Relaxed structures: Ta2WMoP4

One point defect at a time was put into Ta2WMoP4: P vacancy (next to 1 Mo, 4 Ta and 1 W); Ta vacancy (site 1 of 2); C interstitial. The perfect cell has 24 atoms. Its lattice was held, and the atoms relaxed.

A neutral P vacancy (next to 1 Mo, 4 Ta and 1 W) in Ta2WMoP4 (Amm2), 24-atom cell, relaxed in r2SCAN:
23
Lattice="-3.2756 -6.485 0 3.2756 -3.2425 5.683 -3.2756 3.2425 5.683" pbc="T T T"
W -0.013 0 0.015
P -1.629 -1.626 0.939
Ta -1.654 -6.469 2.836
Ta -1.615 -3.257 2.844
Ta -1.62 0.031 2.817
P -3.272 -4.89 3.828
P -0.001 -4.842 3.825
P -3.225 -1.614 3.823
Mo -0.008 -6.493 5.693
Mo -3.28 -6.438 5.698
W 0.003 -3.289 5.695
W -3.269 -3.236 5.696
Mo -3.262 -0.002 5.698
P -1.637 -4.861 6.609
P -4.913 -1.625 6.602
P -1.583 -1.622 6.557
P 1.582 -1.627 6.555
P -1.649 1.633 6.62
Ta -1.632 -6.482 8.525
Ta -1.643 -3.246 8.521
Ta -1.66 -0.027 8.506
P -3.324 -4.872 9.506
P -0.001 -1.619 9.483

A neutral P vacancy (next to 1 Mo, 4 Ta and 1 W) in Ta2WMoP4 (Amm2), 24-atom cell, relaxed in PBEsol:
23
Lattice="-3.2457 -6.4816 0 3.2457 -3.2408 5.6315 -3.2457 3.2408 5.6315" pbc="T T T"
W -0.011 0 0.013
P -1.618 -1.626 0.93
Ta -1.65 -6.475 2.817
Ta -1.59 -3.247 2.826
Ta -1.595 0.026 2.798
P -3.24 -4.875 3.791
P -0.005 -4.855 3.788
P -3.198 -1.609 3.786
Mo -0.007 -6.491 5.641
Mo -3.249 -6.437 5.634
W 0.002 -3.283 5.63
W -3.24 -3.232 5.644
Mo -3.234 -0.002 5.644
P -1.622 -4.862 6.546
P -1.568 -1.616 6.502
P 1.566 -1.623 6.501
P -4.869 -1.62 6.552
P -1.63 1.626 6.56
Ta -1.617 -6.478 8.448
Ta -1.628 -3.245 8.442
Ta -1.654 -0.024 8.436
P -3.292 -4.87 9.418
P -0.001 -1.62 9.395

A neutral C interstitial in Ta2WMoP4 (Amm2), 24-atom cell, relaxed in r2SCAN:
25
Lattice="-3.2756 -6.485 0 3.2756 -3.2425 5.683 -3.2756 3.2425 5.683" pbc="T T T"
Ta -1.65 -6.481 2.827
Ta -1.638 -3.209 2.804
Ta -1.625 0.064 2.827
P -0.049 -4.874 3.837
P -3.232 -4.829 3.784
P -0.044 -1.588 3.784
P -3.227 -1.543 3.837
Mo -3.276 -6.451 5.556
W 0 -9.694 5.672
Mo -0.015 -6.45 5.734
W -3.286 -3.219 5.678
W 0.01 -3.198 5.678
Mo -3.261 0.033 5.734
P -1.616 -8.091 6.579
P -4.935 -4.812 6.579
P -1.605 -4.78 6.589
P 1.633 -4.812 6.602
P -4.909 -1.606 6.602
P -1.67 -1.637 6.589
C -3.276 -6.451 7.544
Ta -1.638 -3.209 8.543
Ta -1.531 -6.427 8.591
Ta -1.745 0.01 8.591
P -3.282 -4.783 9.55
P 0.006 -1.634 9.55

A neutral C interstitial in Ta2WMoP4 (Amm2), 24-atom cell, relaxed in PBEsol:
25
Lattice="-3.2457 -6.4816 0 3.2457 -3.2408 5.6315 -3.2457 3.2408 5.6315" pbc="T T T"
Ta -1.633 -6.482 2.795
Ta -1.623 -3.207 2.779
Ta -1.612 0.068 2.795
P -3.197 -4.828 3.743
P -0.049 -1.587 3.743
P -0.054 -4.877 3.805
P -3.192 -1.537 3.805
Mo -3.245 -6.448 5.484
W 0 -9.689 5.628
W -3.25 -3.219 5.628
W 0.005 -3.195 5.628
Mo -0.014 -6.449 5.681
Mo -3.231 0.034 5.681
P -1.611 -8.069 6.523
P -4.88 -4.827 6.523
P -1.597 -4.795 6.538
P 1.616 -4.811 6.543
P -4.862 -1.603 6.543
P -1.648 -1.619 6.538
C -3.246 -6.448 7.46
Ta -1.512 -6.422 8.525
Ta -1.623 -3.207 8.466
Ta -1.733 0.008 8.525
P -3.253 -4.79 9.462
P 0.007 -1.624 9.462
